Crystal record: TaRuCu3Pt (Cc)

This crystal was modelled from TaRuNi4 (F-43m) by replacing Ni by Cu, then replacing 25% of the Cu by Pt in an ordered pattern, then rearranging the Pt and Cu atoms into a pattern of space group Cc.

Method
We optimised the atoms and lattice with plane-wave r2SCAN in our DFT code, keeping the symmetry. We then ran the hybrid HSE06 (our DFT code) and the hybrid HISS (our DFT code) on the result. For comparison we relaxed it with the machine-learned potential PET-MAD-S 1.6.

Computing times, on virtual CPUs of a shared AMD EPYC server
Method | k-points | One run
r2SCAN (our DFT code) | 7×7×7 | 3.6 min on 2 CPUs
r2SCAN (VASP) | 7×7×7 | not given
HISS (our DFT code) | 7×7×7 | 1.8 min on 16 CPUs
HSE06 (our DFT code) | 7×7×7 | 92 s on 16 CPUs
PET-MAD-S 1.6 | n/a | under 1 s on 1 CPU
One run is the wall time to compute the 12-atom cell from scratch, at fixed geometry with those k-points, plus any analysis of its bands, orbitals and charges, which differs between methods.

HSE06 tends to make a metal's bands too wide and its moments too large, so a GGA is often nearer to measurement. HISS tends to make a metal's bands too wide and its moments too large, so a GGA is often nearer to measurement. HISS is a doubly range-separated hybrid on PBE, with exact exchange only at middle range. The density of states is a broadened average over interpolated bands, and can be 20% or more from the value at the Fermi level itself.

Structure
The crystal is monoclinic (Cc). Its primitive cell in POSCAR format:
TaRuCu3Pt
1.0
-0.048 -3.4964 -3.4006
-3.5458 -3.4465 -0.0014
-3.1336 6.7724 -3.5083
Cu Pt Ru Ta
6 2 2 2
Direct
0.1998 0.2136 0.5708
0.6998 0.6574 0.0708
0.943 0.4474 0.3215
0.443 0.4311 0.8215
0.9396 0.4289 0.8163
0.4396 0.9478 0.3163
0.4383 0.9329 0.8215
0.9383 0.9503 0.3215
0.8745 0.8703 0.6334
0.3745 0.3887 0.1334
0.9927 0.9866 0.0001
0.4927 0.5208 0.5001

Properties
Property | Method and value
Formation energy (eV/atom) | r2SCAN gives −0.091, PET-MAD-S 1.6 gives −0.105
Volume per atom (Å³) | r2SCAN gives 13.44, PET-MAD-S 1.6 gives 13.43
Bulk modulus (GPa) | PET-MAD-S 1.6 gives 211
Density of states within 0.4 eV of E_F (states/eV per atom) | r2SCAN gives 0.69, HSE06 gives 0.52, HISS gives 0.50

It has no band gap in r2SCAN. It has none in HISS or HSE06 either.

Stability
At 0 K, PET-MAD-S 1.6 finds no imaginary vibration in a supercell of 48 atoms.